Relaxed structures: MnCoPd3Ni3

A uniaxial stress strained MnCoPd3Ni3 along [001]. Positive strain is tensile. The atoms and the rest of the lattice relaxed, so that the only stress is the imposed one.

MnCoPd3Ni3 (P-4m2), spin-polarized, relaxed in PBEsol (VASP):
{"group": "P-4m2", "cell": {"a": 3.665, "c": 7.399}, "sites": [["Co", "1d", 0, 0, 0.5], ["Mn", "1a", 0, 0, 0], ["Ni", "1c", 0.5, 0.5, 0.5], ["Ni", "2g", 0, 0.5, 0.7309], ["Pd", "1b", 0.5, 0.5, 0], ["Pd", "2g", 0, 0.5, 0.2642]]}

MnCoPd3Ni3 (P-4m2), -2% uniaxial strain along [001], spin-polarized, relaxed in PBEsol (VASP):
{"group": "P-4m2", "cell": {"a": 3.694, "c": 7.252}, "sites": [["Co", "1d", 0, 0, 0.5], ["Mn", "1a", 0, 0, 0], ["Ni", "1c", 0.5, 0.5, 0.5], ["Ni", "2g", 0, 0.5, 0.7313], ["Pd", "1b", 0.5, 0.5, 0], ["Pd", "2g", 0, 0.5, 0.2645]]}

MnCoPd3Ni3 (P-4m2), -1% uniaxial strain along [001], spin-polarized, relaxed in PBEsol (VASP):
{"group": "P-4m2", "cell": {"a": 3.679, "c": 7.326}, "sites": [["Co", "1d", 0, 0, 0.5], ["Mn", "1a", 0, 0, 0], ["Ni", "1c", 0.5, 0.5, 0.5], ["Ni", "2g", 0, 0.5, 0.7311], ["Pd", "1b", 0.5, 0.5, 0], ["Pd", "2g", 0, 0.5, 0.2643]]}

MnCoPd3Ni3 (P-4m2), +1% uniaxial strain along [001], spin-polarized, relaxed in PBEsol (VASP):
{"group": "P-4m2", "cell": {"a": 3.652, "c": 7.473}, "sites": [["Co", "1d", 0, 0, 0.5], ["Mn", "1a", 0, 0, 0], ["Ni", "1c", 0.5, 0.5, 0.5], ["Ni", "2g", 0, 0.5, 0.7307], ["Pd", "1b", 0.5, 0.5, 0], ["Pd", "2g", 0, 0.5, 0.264]]}

MnCoPd3Ni3 (P-4m2), +2% uniaxial strain along [001], spin-polarized, relaxed in PBEsol (VASP):
{"group": "P-4m2", "cell": {"a": 3.639, "c": 7.547}, "sites": [["Co", "1d", 0, 0, 0.5], ["Mn", "1a", 0, 0, 0], ["Ni", "1c", 0.5, 0.5, 0.5], ["Ni", "2g", 0, 0.5, 0.7303], ["Pd", "1b", 0.5, 0.5, 0], ["Pd", "2g", 0, 0.5, 0.2638]]}

MnCoPd3Ni3 (P-4m2), +2% uniaxial strain along [001], other dimensions held, spin-polarized, relaxed in PBEsol (VASP):
{"group": "P-4m2", "cell": {"a": 3.665, "c": 7.547}, "sites": [["Co", "1d", 0, 0, 0.5], ["Mn", "1a", 0, 0, 0], ["Ni", "1c", 0.5, 0.5, 0.5], ["Ni", "2g", 0, 0.5, 0.7298], ["Pd", "1b", 0.5, 0.5, 0], ["Pd", "2g", 0, 0.5, 0.2641]]}
